Relaxed structures: YSb

In YSb, one Y atom in 16 was replaced by Ca, Zr or La. All runs used one cell of 32 atoms, in which the atoms and the lattice relaxed.

Ca substituting for Y in YSb (F-43m), 1 in 16, relaxed in r2SCAN (VASP):
{"group": "I-43m", "cell": {"a": 13.909}, "sites": [["Ca", "2a", 0, 0, 0], ["Sb", "8c", 0.1304, 0.1304, 0.8696], ["Sb", "24g", 0.1245, 0.1245, 0.3751], ["Y", "6b", 0, 0, 0.5], ["Y", "24g", 0.0003, 0.2509, 0.2509]]}

Ca substituting for Y in YSb (F-43m), 1 in 16, relaxed in PBEsol (VASP):
{"group": "I-43m", "cell": {"a": 13.753}, "sites": [["Ca", "2a", 0, 0, 0], ["Sb", "8c", 0.1305, 0.1305, 0.8695], ["Sb", "24g", 0.1243, 0.1243, 0.3747], ["Y", "6b", 0, 0, 0.5], ["Y", "24g", 0.0001, 0.2511, 0.7489]]}

Zr substituting for Y in YSb (F-43m), 1 in 16, spin-polarized, relaxed in r2SCAN (VASP):
{"group": "I-43m", "cell": {"a": 13.819}, "sites": [["Sb", "8c", 0.1179, 0.1179, 0.8821], ["Sb", "24g", 0.1231, 0.3733, 0.6267], ["Y", "6b", 0, 0, 0.5], ["Y", "24g", 0.0021, 0.2481, 0.2481], ["Zr", "2a", 0, 0, 0]]}

Zr substituting for Y in YSb (F-43m), 1 in 16, spin-polarized, relaxed in PBEsol (VASP):
{"group": "I-43m", "cell": {"a": 13.666}, "sites": [["Sb", "8c", 0.1178, 0.1178, 0.8822], ["Sb", "24g", 0.1227, 0.3731, 0.6269], ["Y", "6b", 0, 0, 0.5], ["Y", "24g", 0.0023, 0.2479, 0.2479], ["Zr", "2a", 0, 0, 0]]}

La substituting for Y in YSb (F-43m), 1 in 16, relaxed in r2SCAN (VASP):
{"group": "I-43m", "cell": {"a": 13.92}, "sites": [["La", "2a", 0, 0, 0], ["Sb", "8c", 0.1305, 0.1305, 0.8695], ["Sb", "24g", 0.1239, 0.1239, 0.3739], ["Y", "6b", 0, 0, 0.5], ["Y", "24g", 0.0005, 0.2519, 0.7481]]}

La substituting for Y in YSb (F-43m), 1 in 16, relaxed in PBEsol (VASP):
{"group": "I-43m", "cell": {"a": 13.764}, "sites": [["La", "2a", 0, 0, 0], ["Sb", "8c", 0.1305, 0.1305, 0.8695], ["Sb", "24g", 0.1237, 0.1237, 0.3735], ["Y", "6b", 0, 0, 0.5], ["Y", "24g", 0.0007, 0.2521, 0.7479]]}
